Crystal record: Zr6CN5 (P-3m1)

Zr6CN5 was modelled from Hf6CN5 (P-3m1; itself made from HfN by substitution) by replacing Hf by Zr.

We optimised the atoms and lattice with plane-wave PBE in VASP, keeping the symmetry. For comparison we relaxed it with the machine-learned potential PET-MAD-S 1.6.

Computing times, on virtual CPUs of a shared server
Method | k-points | One run
PBE (VASP) | 10×10×2 | 3.5 min on 1 CPU
LAK (VASP) | 10×10×2 | 3.5 min on 8 CPUs
PET-MAD-S 1.6 | n/a | under 1 s on 1 CPU
One run is the wall time to compute the 12-atom cell from scratch, at fixed geometry with those k-points, plus any analysis of its bands, orbitals and charges, which differs between methods.

The formation energy's elemental references include diamond-cubic C. The density of states is a broadened average over interpolated bands, and can be 20% or more from the value at the Fermi level itself.

data_Zr6CN5
_symmetry_space_group_name_H-M 'P-3m1'
_symmetry_Int_Tables_number 164
_cell_length_a 3.266
_cell_length_b 3.266
_cell_length_c 15.984
_cell_angle_alpha 90
_cell_angle_beta 90
_cell_angle_gamma 120
loop_
_atom_site_label
_atom_site_fract_x
_atom_site_fract_y
_atom_site_fract_z
C1 0 0 0.5
N1 0.6667 0.3333 0.3298
N2 0.3333 0.6667 0.1657
N3 0 0 0
Zr1 0.3333 0.6667 0.417
Zr2 0 0 0.2479
Zr3 0.6667 0.3333 0.0833

Formation energy (eV/atom): PBE gives −1.638, PET-MAD-S 1.6 gives −1.846
Volume per atom (Å³): PBE gives 12.30, PET-MAD-S 1.6 gives 12.32
Bulk modulus (GPa): PET-MAD-S 1.6 gives 212
Density of states within 0.4 eV of E_F (states/eV per atom): PBE gives 0.31

It has no band gap in PBE, and the states at the Fermi level are mainly Zr d.

At 0 K, PET-MAD-S 1.6 finds no imaginary vibration in a supercell of 48 atoms.